Re11MnSi4 (Amm2)

The starting structure is that of VRe11B4 (Amm2), with V replaced by Mn, and B replaced by Si.

Method
VASP relaxed the atoms and the lattice in PBE, with PBE PAW potentials (Si, Mn_pv, Re), a 520 eV cutoff, Gaussian smearing of 0.1 eV and 2×10×10 k-points along the computed cell's own vectors. The spins are collinear and spin–orbit coupling is left out, so no moment has an orbital part. An atom's moment is the part within a sphere round it, so the atoms' moments needn't add up to the cell's. In a test, such moments on V to Ni lay typically 0.2 to 0.4 μB from measured ordered moments.

Computing times, on virtual CPUs of a shared server
Method | k-points | Work | Runs | Total CPU time
PBE (VASP) | 2×10×10 | 1 cell of 16 atoms, relaxed | 3 | 3 h
A total includes any relaxation, mostly from another method's geometry, and further runs for band edges, spin states, other properties or references, whose cells and meshes can differ.

The PBE formation energy is against the pure elements, each relaxed by the same method, and has no fitted corrections. In a test on known compounds, such values lay typically 0.05 eV per atom from measured enthalpies, and over 0.18 in one case of ten. It doesn't show whether the crystal is stable against other compounds.

Results
Property | Method and value
Net spin moment of the 16-atom cell | PBE gives 1.96 μB
Formation energy | PBE gives −0.097 eV/atom
Volume | PBE gives 14.13 Å³ per atom

In PBE the state given has parallel spins, and no gap or one of under 0.1 eV. Its spins started with sizes of 4 μB on Mn. The crystal was relaxed from a start with parallel spins. No other order was tried, so the true one is left open. The relaxation kept the symmetry of the atoms and their starting spins. Any distortions of under 0.02 Å were then averaged out.

Structure
The crystal is orthorhombic, Amm2 (No. 38), with a = 14.803 Å, b = 2.874 Å, c = 10.629 Å. These and the sites are of the conventional cell, and the computed one has 16 atoms.

Element | Site | Position | Spin moment in PBE (μB)
Si | 2a | 0, 0, 0.7593 | 0.00
Si | 2b | 1/2, 0, 0.7559 | 0.00
Si | 4c | 0.2479, 0, 0.2440 | 0.00
Mn | 2a | 0, 0, 0.4641 | 2.26
Re | 4c | 0.1005, 0, 0.1186 | −0.11
Re | 4c | 0.3967, 0, 0.1233 | −0.01
Re | 4c | 0.1447, 0, 0.8758 | −0.04
Re | 4c | 0.3517, 0, 0.8771 | −0.01
Re | 2b | 1/2, 0, 0.4565 | −0.02
Re | 4c | 0.2486, 0, 0.5434 | −0.01